Relaxed structures: NbSnS2

The amount of O in NbSnS2 was varied, by putting it in place of one S atom in cells of 32 and 8 atoms. In each cell the atoms and the lattice relaxed.

NbSnS2 (P63/mmc), relaxed in LDA (GPAW):
{"group": "P6_3/mmc", "cell": {"a": 3.269, "c": 17.162}, "sites": [["Nb", "2c", "1/3", "2/3", 0.25], ["S", "4e", 0, 0, 0.16], ["Sn", "2a", 0, 0, 0]]}

NbSnS2 (P63/mmc), relaxed in MS2 (GPAW):
{"group": "P6_3/mmc", "cell": {"a": 3.32, "c": 17.438}, "sites": [["Nb", "2c", "1/3", "2/3", 0.25], ["S", "4e", 0, 0, 0.1603], ["Sn", "2a", 0, 0, 0]]}

O substituting for S in NbSnS2 (P63/mmc), 6.25% O, relaxed in r2SCAN (VASP):
{"group": "P3m1", "cell": {"a": 6.646, "c": 17.469}, "sites": [["Nb", "1b", "1/3", "2/3", 0.7503], ["Nb", "1c", "2/3", "1/3", 0.2527], ["Nb", "3d", 0.1564, 0.3129, 0.2524], ["Nb", "3d", 0.3348, 0.1674, 0.7495], ["O", "1a", 0, 0, 0.3126], ["S", "1a", 0, 0, 0.1556], ["S", "1a", 0, 0, 0.659], ["S", "1a", 0, 0, 0.8374], ["S", "3d", 0.0005, 0.5003, 0.6609], ["S", "3d", 0.0022, 0.5011, 0.341], ["S", "3d", 0.0046, 0.5023, 0.1654], ["S", "3d", 0.5003, 0.0005, 0.8395], ["Sn", "1a", 0, 0, 0.5064], ["Sn", "1a", 0, 0, 0.9943], ["Sn", "3d", 0.0022, 0.5011, 0.0008], ["Sn", "3d", 0.0042, 0.5021, 0.5011]]}

O substituting for S in NbSnS2 (P63/mmc), 6.25% O, relaxed in PBEsol (VASP):
{"group": "P3m1", "cell": {"a": 6.562, "c": 17.326}, "sites": [["Nb", "1b", "1/3", "2/3", 0.7502], ["Nb", "1c", "2/3", "1/3", 0.2526], ["Nb", "3d", 0.158, 0.3161, 0.2525], ["Nb", "3d", 0.3343, 0.1672, 0.7494], ["O", "1a", 0, 0, 0.3133], ["S", "1a", 0, 0, 0.1557], ["S", "1a", 0, 0, 0.6582], ["S", "1a", 0, 0, 0.8382], ["S", "3d", 0.0004, 0.5002, 0.6602], ["S", "3d", 0.002, 0.501, 0.3417], ["S", "3d", 0.0045, 0.5022, 0.1645], ["S", "3d", 0.5003, 0.0006, 0.8401], ["Sn", "1a", 0, 0, 0.504], ["Sn", "1a", 0, 0, 0.9956], ["Sn", "3d", 0.0019, 0.5009, 0.0015], ["Sn", "3d", 0.0039, 0.502, 0.5007]]}

O substituting for S in NbSnS2 (P63/mmc), 6.25% O, relaxed in LDA (SIESTA):
{"group": "P3m1", "cell": {"a": 6.523, "c": 17.28}, "sites": [["Nb", "1b", "1/3", "2/3", 0.7501], ["Nb", "1c", "2/3", "1/3", 0.2528], ["Nb", "3d", 0.1581, 0.3162, 0.253], ["Nb", "3d", 0.3337, 0.1668, 0.7492], ["O", "1a", 0, 0, 0.3145], ["S", "1a", 0, 0, 0.1564], ["S", "1a", 0, 0, 0.6573], ["S", "1a", 0, 0, 0.8384], ["S", "3d", 0.0004, 0.5002, 0.66], ["S", "3d", 0.0019, 0.5009, 0.3421], ["S", "3d", 0.0047, 0.5023, 0.1646], ["S", "3d", 0.5004, 0.0008, 0.8401], ["Sn", "1a", 0, 0, 0.5002], ["Sn", "1a", 0, 0, 0.9959], ["Sn", "3d", 0.0016, 0.5008, 0.0017], ["Sn", "3d", 0.0032, 0.5016, 0.5007]]}

O substituting for S in NbSnS2 (P63/mmc), 25% O, relaxed in r2SCAN (VASP):
8
Lattice="3.2581 0 0 -1.6291 2.8216 0 0 0 16.6931" pbc="T T T"
Sn 0 0 0.053
S 0 0 2.946
Nb 0 1.881 4.513
O 0 0 5.693
Sn 0 0 7.962
S 0 0 10.836
Nb 1.629 0.941 12.421
S 0 0 14.002

O substituting for S in NbSnS2 (P63/mmc), 25% O, relaxed in PBEsol (VASP):
8
Lattice="3.2223 0 0 -1.6112 2.7906 0 0 0 16.5782" pbc="T T T"
Sn 0 0 0.066
S 0 0 2.912
Nb 0 1.86 4.481
O 0 0 5.64
Sn 0 0 7.935
S 0 0 10.748
Nb 1.611 0.93 12.331
S 0 0 13.911

O substituting for S in NbSnS2 (P63/mmc), 25% O, relaxed in LDA (GPAW):
8
Lattice="3.1957 0 0 -1.5979 2.7676 0 0 0 16.4205" pbc="T T T"
Sn 0 0 0.07
S 0 0 2.884
Nb 0 1.845 4.446
O 0 0 5.587
Sn 0 0 7.852
S 0 0 10.637
Nb 1.598 0.923 12.212
S 0 0 13.783

O substituting for S in NbSnS2 (P63/mmc), 25% O, relaxed in MS2 (GPAW):
8
Lattice="3.2414 0 0 -1.6207 2.8071 0 0 0 16.6788" pbc="T T T"
Sn 0 0 0.06
S 0 0 2.941
Nb 0 1.871 4.522
O 0 0 5.69
Sn 0 0 7.955
S 0 0 10.809
Nb 1.621 0.936 12.403
S 0 0 13.995
